Relaxed structures: MnAlB

One point defect at a time was put into MnAlB: Al vacancy; H interstitial. The perfect cell has 36 atoms. Its lattice was held, and the atoms relaxed.

MnAlB (C2/m), relaxed in r2SCAN+rVV10:
{"group": "C2/m", "cell": {"a": 7.523, "b": 2.92, "c": 5.594, "beta": 91.43}, "sites": [["Al", "4i", 0.1428, 0, 0.6241], ["B", "4i", 0.0764, 0.5, 0.8926], ["Mn", "4i", 0.1462, 0, 0.1458]]}

A neutral Al vacancy in MnAlB (C2/m), 36-atom cell, relaxed in r2SCAN:
35
Lattice="7.5312 0 -0.003 3.6294 4.3913 5.5972 3.6294 -4.3913 5.5972" pbc="T T T"
Mn 1.092 0 0.627
B 3.176 0 0.59
Al 2.508 -1.366 2.168
Al 2.508 1.366 2.168
Al 6.728 0 2.295
Al 4.76 -1.418 3.439
Al 4.76 1.418 3.439
Mn 6.312 -2.901 4.772
Mn 10.076 -1.491 4.831
Mn 10.076 1.491 4.831
Mn 6.312 2.901 4.772
B 4.186 -2.881 4.949
Mn 6.286 0 4.86
B 4.186 2.881 4.949
B 7.997 -1.382 4.954
B 4.196 0 4.988
B 7.997 1.382 4.954
B 10.579 -2.967 6.207
B 6.832 -1.51 6.221
B 10.571 0 6.193
B 6.832 1.51 6.221
B 10.579 2.967 6.207
Mn 8.475 -2.94 6.404
Mn 4.725 -1.479 6.402
Mn 8.49 0 6.385
Mn 4.725 1.479 6.402
Mn 8.475 2.94 6.404
Al 10.03 -1.476 7.687
Al 6.243 0 7.694
Al 10.03 1.476 7.687
Al 12.146 -1.505 9.107
Al 8.388 0 9.088
Al 12.146 1.505 9.107
Mn 13.676 0 10.376
B 11.604 0 10.578

A neutral Al vacancy in MnAlB (C2/m), 36-atom cell, relaxed in PBEsol:
35
Lattice="7.5186 0 -0.0115 3.6169 4.3598 5.6074 3.6169 -4.3598 5.6074" pbc="T T T"
Mn 1.088 0 0.634
B 3.171 0 0.588
Al 2.497 -1.354 2.18
Al 2.497 1.354 2.18
Al 6.892 0 2.419
Al 4.751 -1.398 3.421
Al 4.751 1.398 3.421
Mn 6.29 -2.879 4.772
Mn 10.05 -1.471 4.825
Mn 10.05 1.471 4.825
Mn 6.29 2.879 4.772
B 7.965 -1.344 4.935
Mn 6.262 0 4.873
B 7.965 1.344 4.935
B 4.161 -2.856 4.955
B 4.176 0 4.993
B 4.161 2.856 4.955
B 10.547 -2.968 6.221
B 6.816 -1.502 6.225
B 10.551 0 6.203
B 6.816 1.502 6.225
B 10.547 2.968 6.221
Mn 8.448 -2.917 6.399
Mn 4.7 -1.472 6.411
Mn 8.465 0 6.398
Mn 4.7 1.472 6.411
Mn 8.448 2.917 6.399
Al 10 -1.467 7.692
Al 6.225 0 7.706
Al 10 1.467 7.692
Al 12.106 -1.493 9.111
Al 8.355 0 9.097
Al 12.106 1.493 9.111
Mn 13.637 0 10.382
B 11.561 0 10.586

A neutral Al vacancy in MnAlB (C2/m), 36-atom cell, relaxed in r2SCAN+rVV10:
35
Lattice="7.5233 0 -0.0038 3.6249 4.3802 5.5899 3.6249 -4.3802 5.5899" pbc="T T T"
Mn 1.092 0 0.624
B 3.176 0 0.594
Al 2.5 -1.361 2.17
Al 2.5 1.361 2.17
Al 6.741 0 2.306
Al 4.756 -1.413 3.429
Al 4.756 1.413 3.429
Mn 6.304 -2.894 4.766
Mn 10.065 -1.486 4.821
Mn 10.065 1.486 4.821
Mn 6.304 2.894 4.766
B 4.178 -2.871 4.939
B 7.987 -1.372 4.94
Mn 6.278 0 4.854
B 7.987 1.372 4.94
B 4.178 2.871 4.939
B 4.189 0 4.978
B 10.566 -2.96 6.201
B 6.826 -1.507 6.215
B 10.56 0 6.186
B 6.826 1.507 6.215
B 10.566 2.96 6.201
Mn 8.466 -2.931 6.395
Mn 4.719 -1.475 6.393
Mn 8.48 0 6.38
Mn 4.719 1.475 6.393
Mn 8.466 2.931 6.395
Al 10.018 -1.472 7.678
Al 6.235 0 7.686
Al 10.018 1.472 7.678
Al 12.131 -1.499 9.093
Al 8.378 0 9.074
Al 12.131 1.499 9.093
Mn 13.659 0 10.361
B 11.588 0 10.563

A neutral H interstitial in MnAlB (C2/m), 36-atom cell, relaxed in r2SCAN:
37
Lattice="7.5312 0 -0.003 3.6294 4.3913 5.5972 3.6294 -4.3913 5.5972" pbc="T T T"
B 3.191 -0.01 0.59
Mn 1.074 0 0.815
Al 2.649 -1.464 2.097
Al 6.411 0 2.096
Al 2.644 1.442 2.07
Al 4.766 -1.464 3.492
Al 8.528 -0.003 3.491
Al 4.778 1.447 3.488
H 2.729 2.928 3.819
Mn 10.104 1.493 4.745
Mn 6.33 -2.928 4.773
Mn 10.101 -1.464 4.77
Mn 6.33 0 4.773
Mn 6.333 2.928 4.76
B 4.225 -2.926 4.989
B 7.991 -1.464 4.989
B 4.225 -0.002 4.989
B 7.989 1.476 4.975
B 4.269 2.928 5.023
B 10.582 -2.933 6.191
B 6.817 -1.464 6.196
B 10.582 0.006 6.191
B 6.82 1.474 6.187
B 10.594 2.928 6.22
Mn 8.472 -2.94 6.396
Mn 4.704 -1.464 6.42
Mn 8.472 0.013 6.396
Mn 4.704 1.464 6.412
Mn 8.472 2.928 6.409
Al 9.996 -1.464 7.655
Al 6.274 0.022 7.667
Al 10.04 1.464 7.694
Al 12.084 -1.464 9.03
Al 8.407 0.017 9.085
Al 12.158 1.467 9.088
Mn 13.733 -0.029 10.343
B 11.618 -0.013 10.572

A neutral H interstitial in MnAlB (C2/m), 36-atom cell, relaxed in PBEsol:
37
Lattice="7.5186 0 -0.0115 3.6169 4.3598 5.6074 3.6169 -4.3598 5.6074" pbc="T T T"
B 3.185 -0.01 0.586
Mn 1.071 0 0.815
Al 2.644 -1.453 2.103
Al 6.399 0 2.099
Al 2.638 1.431 2.076
Al 4.752 -1.453 3.491
Al 8.508 -0.004 3.486
Al 4.763 1.436 3.487
H 2.752 2.907 3.816
Mn 10.08 1.48 4.749
Mn 6.313 -2.906 4.779
Mn 10.077 -1.453 4.772
Mn 6.313 0 4.779
Mn 6.315 2.907 4.766
B 4.21 -2.904 4.999
B 7.969 -1.453 4.994
B 4.21 -0.002 4.999
B 7.967 1.465 4.98
B 4.248 2.907 5.029
B 10.559 -2.912 6.194
B 6.801 -1.453 6.204
B 10.559 0.006 6.194
B 6.802 1.463 6.193
B 10.569 2.907 6.22
Mn 8.45 -2.92 6.404
Mn 4.688 -1.453 6.432
Mn 8.45 0.013 6.404
Mn 4.688 1.453 6.423
Mn 8.45 2.907 6.414
Al 9.971 -1.453 7.668
Al 6.255 0.022 7.684
Al 10.016 1.454 7.706
Al 12.051 -1.453 9.037
Al 8.38 0.018 9.095
Al 12.125 1.457 9.093
Mn 13.697 -0.026 10.357
B 11.584 -0.012 10.587

A neutral H interstitial in MnAlB (C2/m), 36-atom cell, relaxed in r2SCAN+rVV10:
37
Lattice="7.5233 0 -0.0038 3.6249 4.3802 5.5899 3.6249 -4.3802 5.5899" pbc="T T T"
B 3.189 -0.01 0.591
Mn 1.073 0 0.815
Al 2.646 -1.46 2.097
Al 6.403 0 2.095
Al 2.641 1.438 2.069
Al 4.761 -1.46 3.484
Al 8.519 -0.003 3.483
Al 4.772 1.443 3.481
H 2.731 2.92 3.809
Mn 10.093 1.488 4.738
Mn 6.323 -2.92 4.765
Mn 10.09 -1.46 4.762
Mn 6.323 0 4.765
Mn 6.326 2.92 4.752
B 4.218 -2.918 4.98
B 7.981 -1.46 4.979
B 4.218 -0.002 4.98
B 7.979 1.472 4.966
B 4.263 2.92 5.015
B 10.571 -2.926 6.185
B 6.81 -1.46 6.19
B 10.571 0.005 6.185
B 6.814 1.47 6.181
B 10.582 2.92 6.212
Mn 8.462 -2.932 6.389
Mn 4.698 -1.46 6.412
Mn 8.462 0.012 6.389
Mn 4.698 1.46 6.405
Mn 8.462 2.92 6.401
Al 9.985 -1.46 7.647
Al 6.266 0.022 7.659
Al 10.028 1.46 7.685
Al 12.07 -1.46 9.016
Al 8.397 0.017 9.071
Al 12.144 1.464 9.073
Mn 13.717 -0.028 10.328
B 11.604 -0.012 10.556
